Relaxed structures: MgSb2

In MgSb2, a fraction x of the Sb atoms was replaced by As. Every composition used one cell of 12 atoms with 8 of these sites, and the atoms and the lattice relaxed.

MgSb2 (Pna21), relaxed in optPBE-vdW (VASP):
{"group": "Pna2_1", "cell": {"a": 11.299, "b": 6.245, "c": 6.318}, "sites": [["Mg", "4a", 0.1466, 0.8912, 0.9994], ["Sb", "4a", 0.0017, 0.2384, 0.8428], ["Sb", "4a", 0.1429, 0.5724, 0.6715]]}

MgSb2 (Pna21), relaxed in MS2 (VASP):
{"group": "Pna2_1", "cell": {"a": 11.21, "b": 6.173, "c": 6.22}, "sites": [["Mg", "4a", 0.1475, 0.8946, 0.9994], ["Sb", "4a", 0.0013, 0.2406, 0.8434], ["Sb", "4a", 0.14, 0.5721, 0.6709]]}

MgSb2 (Pna21), relaxed in WC (SIESTA):
{"group": "Pna2_1", "cell": {"a": 11.235, "b": 6.136, "c": 6.259}, "sites": [["Mg", "4a", 0.1483, 0.8847, 0.9997], ["Sb", "4a", 0.0017, 0.2344, 0.8452], ["Sb", "4a", 0.1411, 0.5683, 0.6688]]}

Mg4Sb5As3 (P1), relaxed in PBEsol (our DFT code):
12
Lattice="10.766 0.1071 0.0392 0.0591 5.9417 -0.0016 0.022 -0.0018 5.9805" pbc="T T T"
Mg 7.06 3.694 0.189
As 9.353 2.706 1.015
Sb 3.856 0.352 1.159
As 5.411 4.404 2.131
Sb 10.801 4.585 2.06
Mg 9.142 0.871 2.891
Mg 3.798 2.491 3.056
As 1.488 3.383 3.944
Sb 6.966 5.506 3.971
Sb 0.052 1.5 5.015
Sb 5.448 1.597 5.167
Mg 1.71 5.193 5.837

Mg4Sb5As3 (P1), relaxed in MS2 (VASP):
12
Lattice="10.7854 0.0979 0.0428 0.0539 5.9654 -0.0013 0.024 -0.0016 5.9871" pbc="T T T"
Mg 7.071 3.68 0.186
As 9.365 2.688 1.03
Sb 3.875 0.352 1.164
As 5.424 4.422 2.133
Sb 10.825 4.57 2.059
Mg 9.177 0.827 2.898
Mg 3.798 2.508 3.06
As 1.491 3.423 3.957
Sb 6.963 5.521 3.982
Sb 0.045 1.534 5.017
Sb 5.449 1.591 5.168
Mg 1.697 5.254 5.846

Mg4Sb5As3 (P1), relaxed in WC (SIESTA):
12
Lattice="10.8178 0.1109 0.0461 0.0616 5.9384 -0.0019 0.0258 -0.0022 6.0208" pbc="T T T"
Mg 7.105 3.722 0.201
As 9.397 2.716 1.017
Sb 3.864 0.337 1.173
Sb 10.855 4.613 2.075
As 5.447 4.38 2.158
Mg 9.17 0.905 2.917
Mg 3.819 2.465 3.086
As 1.503 3.374 3.955
Sb 7.007 5.514 4.005
Sb 0.055 1.476 5.043
Sb 5.473 1.617 5.223
Mg 1.735 5.164 5.866

MgSbAs (Pna21), relaxed in PBEsol (our DFT code):
{"group": "Pna2_1", "cell": {"a": 10.557, "b": 5.908, "c": 5.894}, "sites": [["As", "4a", 0.137, 0.5669, 0.6719], ["Mg", "4a", 0.1625, 0.8794, 0.9922], ["Sb", "4a", 0.0023, 0.2456, 0.8495]]}

MgSbAs (Pna21), relaxed in optPBE-vdW (VASP):
{"group": "Pna2_1", "cell": {"a": 10.678, "b": 5.995, "c": 6.001}, "sites": [["As", "4a", 0.1395, 0.5686, 0.673], ["Mg", "4a", 0.161, 0.8803, 0.9925], ["Sb", "4a", 0.002, 0.2458, 0.8482]]}

MgSbAs (Pna21), relaxed in MS2 (VASP):
{"group": "Pna2_1", "cell": {"a": 10.563, "b": 5.927, "c": 5.909}, "sites": [["As", "4a", 0.1372, 0.5692, 0.6728], ["Mg", "4a", 0.1611, 0.8843, 0.992], ["Sb", "4a", 0.0015, 0.2492, 0.8489]]}

MgSbAs (Pna21), relaxed in WC (SIESTA):
{"group": "Pna2_1", "cell": {"a": 10.586, "b": 5.914, "c": 5.936}, "sites": [["As", "4a", 0.1376, 0.5664, 0.672], ["Mg", "4a", 0.1636, 0.876, 0.992], ["Sb", "4a", 0.002, 0.2422, 0.8497]]}

Mg4SbAs7 (P1), relaxed in PBEsol (our DFT code):
12
Lattice="10.3357 -0.0031 -0.0318 -0.0017 5.6718 0.0066 -0.0177 0.0067 5.6599" pbc="T T T"
As 3.764 0.424 0.834
As 9.009 2.442 0.889
As 10.281 4.191 1.945
Sb 5.128 4.254 2.014
Mg 8.828 0.601 2.799
Mg 3.505 2.089 2.85
As 1.314 3.187 3.763
As 6.572 5.44 3.853
As 0.032 1.449 4.81
As 5.174 1.477 4.787
Mg 6.781 3.45 5.577
Mg 1.491 5.054 5.657

Mg4SbAs7 (P1), relaxed in MS2 (VASP):
12
Lattice="10.3341 0.0054 -0.0338 0.003 5.6867 0.0056 -0.0188 0.0056 5.6699" pbc="T T T"
As 3.762 0.448 0.841
As 9.013 2.445 0.894
As 10.295 4.201 1.943
Sb 5.14 4.289 2.007
Mg 8.827 0.59 2.801
Mg 3.519 2.138 2.852
As 1.311 3.2 3.778
As 6.575 5.437 3.863
As 0.018 1.457 4.812
As 5.168 1.466 4.79
Mg 6.773 3.435 5.587
Mg 1.49 5.087 5.664

Mg4SbAs7 (P1), relaxed in WC (SIESTA):
12
Lattice="10.3881 -0.0029 -0.0434 -0.0016 5.6689 0.0067 -0.024 0.0067 5.7048" pbc="T T T"
Mg 1.528 5.017 0.001
As 3.778 0.417 0.839
As 9.045 2.438 0.878
As 10.332 4.207 1.944
Sb 5.16 4.232 2.032
Mg 8.862 0.62 2.806
Mg 3.507 2.065 2.871
As 1.325 3.181 3.79
As 6.608 5.455 3.877
As 0.027 1.422 4.843
As 5.184 1.506 4.825
Mg 6.817 3.478 5.616

MgAs2 (Pna21), relaxed in optPBE-vdW (VASP):
{"group": "Pna2_1", "cell": {"a": 10.367, "b": 5.675, "c": 5.689}, "sites": [["As", "4a", 0.0033, 0.2528, 0.8495], ["As", "4a", 0.1328, 0.5621, 0.6643], ["Mg", "4a", 0.1477, 0.8904, 0.9999]]}

MgAs2 (Pna21), relaxed in MS2 (VASP):
{"group": "Pna2_1", "cell": {"a": 10.263, "b": 5.61, "c": 5.59}, "sites": [["As", "4a", 0.0029, 0.2559, 0.8501], ["As", "4a", 0.1304, 0.5627, 0.6637], ["Mg", "4a", 0.1482, 0.8945, 0]]}

MgAs2 (Pna21), relaxed in WC (SIESTA):
{"group": "Pna2_1", "cell": {"a": 10.33, "b": 5.596, "c": 5.625}, "sites": [["As", "4a", 0.0034, 0.2498, 0.8514], ["As", "4a", 0.1313, 0.559, 0.6622], ["Mg", "4a", 0.1495, 0.8859, 0.0001]]}
